NdNiB2 (Amm2)

This crystal was derived from FeNiB2 (Amm2; itself made from FeB by substitution) by replacing Fe by Nd.

VASP relaxed the cell in PBEsol, with PBE PAW potentials (B, Ni, Nd), a 520 eV cutoff, Gaussian smearing of 0.1 eV. A copy was also relaxed with the machine-learned potential SevenNet-l3i5.

Computing times, on virtual CPUs of a shared server
Method | k-points | One run
PBEsol (VASP) | 12×13×13 | 4.5 min on 16 CPUs
SevenNet-l3i5 | n/a | under 1 s on 1 CPU
One run is the wall time to compute the 4-atom cell from scratch, at fixed geometry with those k-points, plus any analysis of its bands, orbitals and charges, which differs between methods.

The cell's proportions changed by 37% as it relaxed. A machine-learned potential finds that this structure, once disturbed, distorts and gains at least 89 meV per atom. The density of states is a broadened average over interpolated bands, and can be 20% or more from the value at the Fermi level itself. PBEsol: Without U the 4f levels lie too near the Fermi level. The Fermi velocity is from interpolated bands, which at times puts it 10 to 20% too low. Bulk NdNiB2 was computed with parallel spins. At its relaxed geometry under PBEsol, one antiparallel start ends about 60 meV per magnetic atom higher, and no other order was tried.

The crystal is orthorhombic, Amm2 (No. 38), with a = 3.044 Å, b = 3.205 Å, c = 10.144 Å. Its sites are B 2b (1/2, 0, 0.4905), 2a (0, 0, 0.5604); Nd 2a (0, 0, 0.8419); Ni 2b (1/2, 0, 0.1072).

Property | PBEsol | SevenNet-l3i5
Formation energy (eV/atom) | −0.287 | −0.200
Spin moment per atom (μB) | 0.88 | n/a
Volume per atom (Å³) | 12.37 | 13.47
Bulk modulus (GPa) | n/a | 120
Density of states at E_F (states/eV per atom) | 1.77 | n/a
Mean Fermi velocity (10⁵ m/s) | 1.2 | n/a

It has no band gap in PBEsol, and the states at the Fermi level are mainly Nd f.

At 0 K, SevenNet-l3i5 finds it unstable, with imaginary vibration in a supercell of 64 atoms (down to 42i cm⁻¹).